Relaxed structures: Al5PSb4

Films of Al5PSb4 with (11-20) faces were cut to different thicknesses. Each has the bulk's composition, and bare surfaces. Indices refer to the conventional cell of the ordered crystal (R3m). The in-plane lattice was held at the bulk's, and all atoms relaxed.

The (11-20) surface of Al5PSb4 (R3m), 4.3 Å film, relaxed in HSE06:
20
Lattice="17.61 0.0004 0 -1.0329 7.3138 0 0 0 15.1285" pbc="T T F"
Sb 11.562 0.248 6.135
Sb 7.415 4.491 6.141
Sb 4.271 1.476 6.159
Sb 14.713 3.298 6.172
P 0.184 6.051 6.721
Al 13.84 1.037 7.25
Al 6.549 2.253 7.287
Al 17.01 3.94 7.325
Al 9.676 5.313 7.272
Al 2.326 6.635 7.395
Al 2.842 2.979 7.733
Al 17.526 0.283 7.804
Al 6.033 5.91 7.841
Al 10.193 1.656 7.856
Al 13.324 4.694 7.879
P 0.7 2.394 8.408
Sb 7.932 0.834 8.988
Sb 11.045 3.905 8.993
Sb 3.755 5.133 8.97
Sb 14.196 6.955 8.956

The (11-20) surface of Al5PSb4 (R3m), 4.3 Å film, relaxed in PBEsol:
20
Lattice="17.5758 0 0 -1.031 7.3007 0 0 0 15.1285" pbc="T T F"
Sb 11.55 0.236 6.124
Sb 7.418 4.461 6.133
Sb 4.273 1.468 6.153
Sb 14.686 3.285 6.157
P 0.183 6.044 6.698
Al 13.802 1.047 7.279
Al 6.532 2.25 7.319
Al 16.966 3.941 7.34
Al 9.648 5.316 7.306
Al 2.317 6.63 7.411
Al 2.833 2.98 7.718
Al 17.482 0.291 7.789
Al 10.163 1.665 7.822
Al 13.287 4.698 7.85
Al 6.017 5.9 7.809
P 0.698 2.393 8.43
Sb 7.934 0.811 8.995
Sb 11.035 3.887 9.004
Sb 3.757 5.118 8.976
Sb 14.171 6.935 8.971

The (11-20) surface of Al5PSb4 (R3m), 4.3 Å film, relaxed in r2SCAN:
20
Lattice="17.6317 0 0 -1.0343 7.3237 0 0 0 15.1285" pbc="T T F"
Sb 11.575 0.249 6.137
Sb 7.424 4.496 6.142
Sb 4.278 1.475 6.162
Sb 14.728 3.307 6.176
P 0.184 6.058 6.735
Al 13.857 1.04 7.245
Al 6.56 2.253 7.283
Al 17.027 3.947 7.326
Al 9.691 5.318 7.267
Al 2.329 6.643 7.397
Al 2.846 2.982 7.732
Al 17.545 0.285 7.803
Al 6.043 5.915 7.845
Al 10.208 1.656 7.862
Al 13.34 4.702 7.884
P 0.701 2.397 8.393
Sb 7.942 0.835 8.986
Sb 11.058 3.911 8.992
Sb 3.761 5.137 8.967
Sb 14.211 6.969 8.953

The (11-20) surface of Al5PSb4 (R3m), 6.4 Å film, relaxed in HSE06:
30
Lattice="17.61 0.0004 0 -1.0329 7.3138 0 0 0 17.2569" pbc="T T F"
Sb 11.397 0.435 6.174
Sb 3.932 1.821 6.2
Sb 14.683 3.39 6.184
Sb 7.208 4.756 6.176
P 0.031 6.139 6.601
Al 13.898 0.964 6.874
Al 6.449 2.327 6.888
Al 9.705 5.291 6.881
Al 2.251 6.697 6.955
Al -0.485 3.885 7.081
Sb 7.871 0.902 8.628
Al 10.56 1.233 8.628
P 0.639 2.41 8.628
Al 3.04 2.662 8.628
Sb 11.113 3.862 8.628
Al 13.803 4.193 8.628
Sb 3.713 5.257 8.628
Al 6.386 5.567 8.628
Sb 14.233 6.841 8.628
Al -0.718 7.204 8.628
Al -0.485 3.885 10.176
Al 2.251 6.697 10.302
Al 13.898 0.964 10.383
Al 6.449 2.327 10.369
Al 9.705 5.291 10.376
P 0.031 6.139 10.656
Sb 11.397 0.435 11.083
Sb 3.932 1.821 11.057
Sb 14.683 3.39 11.073
Sb 7.208 4.756 11.081

The (11-20) surface of Al5PSb4 (R3m), 6.4 Å film, relaxed in PBEsol:
30
Lattice="17.5758 0 0 -1.031 7.3007 0 0 0 17.2569" pbc="T T F"
Sb 11.368 0.44 6.166
Sb 3.915 1.834 6.194
Sb 14.65 3.392 6.17
Sb 7.198 4.75 6.168
P 0.019 6.138 6.587
Al 13.862 0.973 6.9
Al 6.427 2.331 6.916
Al 9.688 5.287 6.909
Al 2.241 6.699 6.98
Al -0.493 3.886 7.099
Sb 7.862 0.881 8.628
Al 10.554 1.202 8.628
P 0.633 2.395 8.628
Al 3.032 2.64 8.628
Sb 11.112 3.835 8.628
Al 13.807 4.159 8.628
Sb 3.716 5.235 8.628
Al 6.393 5.526 8.628
Sb 14.214 6.817 8.628
Al -0.701 7.187 8.628
Al -0.493 3.886 10.158
Al 6.427 2.331 10.341
Al 9.688 5.287 10.348
Al 2.241 6.699 10.277
Al 13.862 0.973 10.357
P 0.019 6.138 10.67
Sb 11.368 0.44 11.091
Sb 3.915 1.834 11.063
Sb 14.65 3.392 11.087
Sb 7.198 4.75 11.088

The (11-20) surface of Al5PSb4 (R3m), 6.4 Å film, relaxed in r2SCAN:
30
Lattice="17.6317 0 0 -1.0343 7.3237 0 0 0 17.2569" pbc="T T F"
Sb 11.41 0.436 6.17
Sb 3.937 1.824 6.198
Sb 14.702 3.393 6.18
Sb 7.219 4.759 6.172
P 0.031 6.145 6.602
Al 13.915 0.963 6.864
Al 6.459 2.326 6.879
Al 9.72 5.297 6.869
Al 2.251 6.707 6.948
Al -0.486 3.889 7.078
Sb 7.88 0.903 8.628
Al 10.574 1.238 8.628
P 0.638 2.414 8.628
Al 3.04 2.67 8.628
Sb 11.126 3.873 8.628
Al 13.822 4.2 8.628
Sb 3.715 5.269 8.628
Al 6.393 5.573 8.628
Sb 14.247 6.854 8.628
Al -0.721 7.214 8.628
Al -0.486 3.889 10.179
Al 2.251 6.707 10.309
Al 13.915 0.963 10.392
Al 6.459 2.326 10.378
Al 9.72 5.297 10.388
P 0.031 6.145 10.655
Sb 11.41 0.436 11.087
Sb 3.937 1.824 11.059
Sb 14.702 3.393 11.077
Sb 7.219 4.759 11.085

The (11-20) surface of Al5PSb4 (R3m), 8.5 Å film, relaxed in HSE06:
40
Lattice="17.61 0.0004 0 -1.0329 7.3138 0 0 0 19.3854" pbc="T T F"
Sb 11.443 0.43 6.093
Sb 3.933 1.796 6.124
Sb 14.708 3.391 6.132
Sb 7.16 4.77 6.1
P 0.016 6.14 6.738
Al 9.61 5.367 6.942
Al 13.881 1.028 6.974
Al 6.394 2.387 6.962
Al 2.222 6.752 7.093
Al 17.049 3.91 7.276
Al 10.504 1.329 8.433
Al 13.657 4.3 8.421
Al 3.005 2.725 8.464
Al 6.295 5.662 8.472
Sb 7.849 0.962 8.652
P 0.631 2.444 8.714
Sb 11.007 3.942 8.667
Sb 3.651 5.297 8.724
Sb 14.191 6.9 8.724
Al -0.758 7.267 8.665
Sb 11.523 0.285 10.719
Sb 4.167 1.64 10.661
Sb 14.708 3.243 10.662
Al -0.242 3.61 10.72
Sb 7.332 4.619 10.733
P 0.115 6.101 10.672
Al 6.811 2.005 10.913
Al 2.489 6.382 10.921
Al 14.174 0.643 10.964
Al 9.988 4.986 10.952
Al 17.565 0.253 12.109
Al 2.738 3.095 12.293
Al 10.127 1.71 12.443
Al 13.365 4.685 12.411
Al 5.877 6.044 12.423
P 0.532 2.483 12.647
Sb 7.677 1.113 13.285
Sb 10.927 4.087 13.293
Sb 3.417 5.452 13.262
Sb 14.192 7.048 13.253

The (11-20) surface of Al5PSb4 (R3m), 8.5 Å film, relaxed in PBEsol:
40
Lattice="17.5758 0 0 -1.031 7.3007 0 0 0 19.3854" pbc="T T F"
Sb 11.425 0.433 6.081
Sb 3.925 1.793 6.111
Sb 14.677 3.389 6.115
Sb 7.139 4.764 6.092
P 0.007 6.133 6.738
Al 13.844 1.044 7.013
Al 6.367 2.395 7
Al 9.575 5.376 6.978
Al 2.213 6.753 7.134
Al 16.994 3.91 7.311
Al 10.498 1.316 8.425
Al 13.637 4.284 8.408
Al 3.005 2.706 8.453
Al 6.295 5.638 8.471
Sb 7.845 0.951 8.658
P 0.634 2.431 8.716
Sb 10.989 3.93 8.675
Sb 3.653 5.274 8.742
Sb 14.17 6.883 8.74
Al -0.747 7.254 8.677
Sb 4.169 1.624 10.644
Sb 14.685 3.233 10.645
Sb 11.505 0.28 10.71
Al -0.231 3.603 10.709
Sb 7.33 4.601 10.728
P 0.118 6.081 10.669
Al 6.81 1.988 10.914
Al 2.489 6.357 10.932
Al 14.152 0.634 10.978
Al 9.982 4.967 10.961
Al 17.51 0.26 12.074
Al 2.729 3.103 12.251
Al 10.09 1.725 12.407
Al 13.329 4.695 12.372
Al 5.852 6.045 12.385
P 0.522 2.483 12.647
Sb 7.655 1.114 13.293
Sb 10.91 4.083 13.304
Sb 3.41 5.443 13.275
Sb 14.161 7.039 13.271

The (11-20) surface of Al5PSb4 (R3m), 8.5 Å film, relaxed in r2SCAN:
40
Lattice="17.6317 0 0 -1.0343 7.3237 0 0 0 19.3854" pbc="T T F"
Sb 11.454 0.433 6.09
Sb 3.936 1.801 6.124
Sb 14.726 3.397 6.131
Sb 7.169 4.777 6.098
P 0.017 6.145 6.742
Al 6.405 2.386 6.943
Al 9.626 5.371 6.924
Al 13.9 1.026 6.954
Al 2.224 6.759 7.076
Al 17.075 3.911 7.262
Al 10.517 1.331 8.437
Al 13.676 4.306 8.426
Al 3.008 2.73 8.47
Al 6.303 5.669 8.475
Sb 7.857 0.964 8.642
P 0.631 2.449 8.708
Sb 11.02 3.949 8.656
Sb 3.654 5.307 8.712
Sb 14.206 6.912 8.711
Al -0.761 7.278 8.665
Sb 11.537 0.287 10.729
Sb 4.171 1.645 10.674
Sb 14.723 3.251 10.675
Al -0.244 3.616 10.721
Sb 7.339 4.626 10.744
P 0.113 6.111 10.677
Al 6.82 2.007 10.91
Al 10 4.992 10.949
Al 2.491 6.392 10.915
Al 14.193 0.644 10.959
Al 17.592 0.249 12.123
Al 2.741 3.097 12.309
Al 13.383 4.688 12.431
Al 5.888 6.048 12.442
Al 10.144 1.709 12.461
P 0.534 2.483 12.644
Sb 7.686 1.115 13.287
Sb 10.937 4.095 13.296
Sb 3.418 5.463 13.262
Sb 14.209 7.059 13.254
